Relaxed structures: Ba2HfS4

In Ba2HfS4, every Ba atom was replaced by Ca or Sr. Each began in the structure of Ba2HfS4, and the atoms and the lattice relaxed within its symmetry.

Ba2HfS4 (I4/mmm), relaxed in PBEsol (VASP):
{"group": "I4/mmm", "cell": {"a": 4.891, "c": 15.55}, "sites": [["Ba", "4e", 0, 0, 0.3586], ["Hf", "2a", 0, 0, 0], ["S", "4c", 0, 0.5, 0], ["S", "4e", 0, 0, 0.1631]]}

Ba2HfS4 (I4/mmm), relaxed in LDA (GPAW):
{"group": "I4/mmm", "cell": {"a": 4.857, "c": 15.474}, "sites": [["Ba", "4e", 0, 0, 0.3585], ["Hf", "2a", 0, 0, 0], ["S", "4c", 0, 0.5, 0], ["S", "4e", 0, 0, 0.1632]]}

Ca2HfS4 (I4/mmm), unstable to distortion according to a learned potential, relaxed in PBEsol (VASP):
{"group": "I4/mmm", "cell": {"a": 4.838, "c": 14.207}, "sites": [["Ca", "4e", 0, 0, 0.3613], ["Hf", "2a", 0, 0, 0], ["S", "4c", 0, 0.5, 0], ["S", "4e", 0, 0, 0.1752]]}

Ca2HfS4 (I4/mmm), unstable to distortion according to a learned potential, relaxed in LDA (SIESTA):
{"group": "I4/mmm", "cell": {"a": 4.798, "c": 14.057}, "sites": [["Ca", "4e", 0, 0, 0.3626], ["Hf", "2a", 0, 0, 0], ["S", "4c", 0, 0.5, 0], ["S", "4e", 0, 0, 0.1761]]}

Sr2HfS4 (I4/mmm), unstable to distortion according to a learned potential, relaxed in PBEsol (VASP):
{"group": "I4/mmm", "cell": {"a": 4.851, "c": 14.93}, "sites": [["Hf", "2a", 0, 0, 0], ["S", "4c", 0, 0.5, 0], ["S", "4e", 0, 0, 0.1686], ["Sr", "4e", 0, 0, 0.3595]]}

Sr2HfS4 (I4/mmm), unstable to distortion according to a learned potential, relaxed in LDA (GPAW):
{"group": "I4/mmm", "cell": {"a": 4.811, "c": 14.782}, "sites": [["Hf", "2a", 0, 0, 0], ["S", "4c", 0, 0.5, 0], ["S", "4e", 0, 0, 0.1693], ["Sr", "4e", 0, 0, 0.36]]}

Sr2HfS4 (I4/mmm), held on the lattice of Ba2HfS4, relaxed in PBEsol (VASP):
{"group": "I4/mmm", "cell": {"a": 4.891, "c": 15.55}, "sites": [["Hf", "2a", 0, 0, 0], ["S", "4c", 0, 0.5, 0], ["S", "4e", 0, 0, 0.1654], ["Sr", "4e", 0, 0, 0.3574]]}

Sr2HfS4 (I4/mmm), held on the lattice of Ba2HfS4, relaxed in LDA (GPAW):
{"group": "I4/mmm", "cell": {"a": 4.857, "c": 15.473}, "sites": [["Hf", "2a", 0, 0, 0], ["S", "4c", 0, 0.5, 0], ["S", "4e", 0, 0, 0.1657], ["Sr", "4e", 0, 0, 0.3575]]}
